Tetragonal InGa2Al2As5 from first principles

The starting structure is that of AlAs (F-43m), with 1/5 of the Al replaced by In and 2/5 of the Al replaced by Ga in one ordered arrangement.

We optimised the atoms and lattice with plane-wave PBEsol in VASP, keeping the symmetry. For comparison we relaxed it with the machine-learned potential PET-OMAD-S.

Computing times, on virtual CPUs of a shared server
Method | k-points | One run
PBEsol (VASP) | 6×6×6 | 3 min on 1 CPU
PET-OMAD-S | n/a | under 1 s on 1 CPU
One run is the wall time to compute the 10-atom cell from scratch, at fixed geometry with those k-points, plus any analysis of its bands, orbitals and charges, which differs between methods.

Tetragonal, I-4m2 (No. 119), with a = 4.070 Å, c = 28.778 Å
Al 4e (0, 0, 0.2986)
Ga 4e (0, 0, 0.1042)
As 4f (0, 1/2, 0.1529), 2d (1/2, 0, 1/4), 4f (1/2, 0, 0.0563)
In 2b (0, 0, 1/2)

Al has 4 As at 2.47 Å; In has 4 As at 2.60 Å; Ga has 4 As at 2.46 to 2.47 Å.

Property | PBEsol | PET-OMAD-S
Band gap (eV) | 0.60 | n/a
Formation energy (eV/atom) | −0.323 | −0.324
Volume per atom (Å³) | 23.83 | 23.85
Bulk modulus (GPa) | 67 | 63
Harmonic-mean electron mass (m_e) | 0.048 | n/a
Harmonic-mean hole mass (m_e) | 0.12 | n/a
Shear modulus (GPa) | 37 | 33
Highest TO phonon at Γ (cm⁻¹) | 374 | 369

In PBEsol the gap is direct; the valence edge is mainly As p; the conduction edge is mainly As s and Ga s.

At 0 K, PBEsol finds no imaginary vibration at the zone centre.